KNaCoO2 (Cccm)

The starting structure is that of KNaMnO2 (Cccm), with Mn replaced by Co.

VASP relaxed the atoms and the lattice in PBE+U, with PBE PAW potentials (O, Na_pv, K_sv, Co), a 520 eV cutoff, Gaussian smearing of 0.05 eV, U = 3.32 eV on Co d and 4×4×4 k-points along the computed cell's own vectors. r2SCAN was run once at that geometry, with no U, from the same starting spins. The spins are collinear and spin–orbit coupling is left out, so no moment has an orbital part. An atom's moment is the part within a sphere round it, so the atoms' moments needn't add up to the cell's. In a test, such moments on V to Ni lay typically 0.2 to 0.4 μB from measured ordered moments. In a test, a search of spin orders like the one below ended with antiparallel spins for three in four known antiferromagnets, and with parallel ones for seven in eight ferromagnets.

Computing times, on virtual CPUs of a shared Intel Xeon server
Method | k-points | Work | Runs | Total CPU time
PBE+U (VASP) | 4×4×4 | 1 cell of 20 atoms, relaxed | 7 | 3.4 h
r2SCAN (VASP) | 4×4×4 | 1 cell of 20 atoms, fixed geometry | 1 | 60 min
A total includes any relaxation, mostly from another method's geometry, and further runs for band edges, spin states, other properties or references, whose cells and meshes can differ.

The PBE+U formation energy is against the pure elements, each relaxed by the same method but with no U on Co. It includes the fitted corrections of Wang et al. (2021) that the Materials Project uses: −0.687 eV for each O and −1.638 eV for each Co. In a test on known compounds, such values lay typically 0.05 eV per atom from measured enthalpies, and over 0.18 in one case of ten. It doesn't show whether the crystal is stable against other compounds.

Property | Method and value
Net spin moment of the 20-atom cell | PBE+U gives 0.00 μB, r2SCAN gives 0.00 μB
Formation energy | PBE+U gives −1.437 eV/atom
Volume | PBE+U gives 15.37 Å³ per atom

In PBE+U the state given has antiparallel spins that cancel, and a gap at the computed k-points. Its spins started with sizes of 4 μB on Co. The crystal was first relaxed from a start with parallel spins, and two other patterns of signs were then tried at that geometry. The lower lay 47 meV per atom of Co below the first state, so it was relaxed in its turn and is the one given. The first had parallel spins, with a net moment of 12.00 μB for this cell. An order that wasn't tried may lie lower. The relaxation kept the symmetry of the atoms and their starting spins. Any distortions of under 0.02 Å were then averaged out.

The crystal is orthorhombic (Cccm). Its 20-atom cell in JSON:
{"lattice_angstrom": [[4.6696, -4.9008, 0.0], [4.6696, 4.9008, 0.0], [0.0, 0.0, 6.7181]], "species": ["O", "O", "O", "O", "O", "O", "O", "O", "Na", "Na", "Na", "Na", "K", "K", "K", "K", "Co", "Co", "Co", "Co"], "fractional": [[0.1964, 0.8036, 0.25], [0.1964, 0.8036, 0.75], [0.8036, 0.1964, 0.75], [0.8036, 0.1964, 0.25], [0.6251, 0.8148, 0.0], [0.3749, 0.1852, 0.0], [0.8148, 0.6251, 0.5], [0.1852, 0.3749, 0.5], [0.852, 0.852, 0.75], [0.148, 0.148, 0.75], [0.852, 0.852, 0.25], [0.148, 0.148, 0.25], [0.5, 0.0, 0.5], [0.0, 0.5, 0.0], [0.5, 0.5, 0.75], [0.5, 0.5, 0.25], [0.34, 0.8765, 0.0], [0.8765, 0.34, 0.5], [0.66, 0.1235, 0.0], [0.1235, 0.66, 0.5]]}

Spin moments in μB, in the same order of atoms:
PBE+U: 0.00 0.00 0.00 0.00 0.00 0.00 0.00 0.00 0.00 0.00 0.00 0.00 0.00 0.00 0.00 0.00 2.58 2.58 −2.58 −2.58
r2SCAN: 0.00 0.00 0.00 0.00 0.01 −0.01 0.01 −0.01 0.00 0.00 0.00 0.00 0.00 0.00 0.00 0.00 2.49 2.49 −2.49 −2.49